Relaxed structures: CdGeAs2

In CdGeAs2, every Cd atom was replaced by Be or Mg. Each began in the structure of CdGeAs2, and the atoms and the lattice relaxed within its symmetry.

CdGeAs2 (I-42d), relaxed in MS2 (GPAW):
{"group": "I-42d", "cell": {"a": 5.95, "c": 11.296}, "sites": [["As", "8d", 0.2229, 0.75, 0.125], ["Cd", "4b", 0, 0, 0.5], ["Ge", "4a", 0, 0, 0]]}

BeGeAs2 (I-42d), relaxed in MS2 (GPAW):
{"group": "I-42d", "cell": {"a": 5.394, "c": 10.833}, "sites": [["As", "8d", 0.2208, 0.75, 0.625], ["Be", "4b", 0, 0, 0.5], ["Ge", "4a", 0, 0, 0]]}

MgGeAs2 (I-42d), relaxed in MS2 (GPAW):
{"group": "I-42d", "cell": {"a": 5.957, "c": 11.122}, "sites": [["As", "8d", 0.2243, 0.75, 0.125], ["Ge", "4a", 0, 0, 0], ["Mg", "4b", 0, 0, 0.5]]}

MgGeAs2 (I-42d), held on the lattice of CdGeAs2, relaxed in r2SCAN (VASP):
{"group": "I-42d", "cell": {"a": 5.984, "c": 11.306}, "sites": [["As", "8d", 0.225, 0.75, 0.125], ["Ge", "4a", 0, 0, 0], ["Mg", "4b", 0, 0, 0.5]]}

MgGeAs2 (I-42d), held on the lattice of CdGeAs2, relaxed in MS2 (GPAW):
{"group": "I-42d", "cell": {"a": 5.95, "c": 11.296}, "sites": [["As", "8d", 0.2243, 0.75, 0.125], ["Ge", "4a", 0, 0, 0], ["Mg", "4b", 0, 0, 0.5]]}
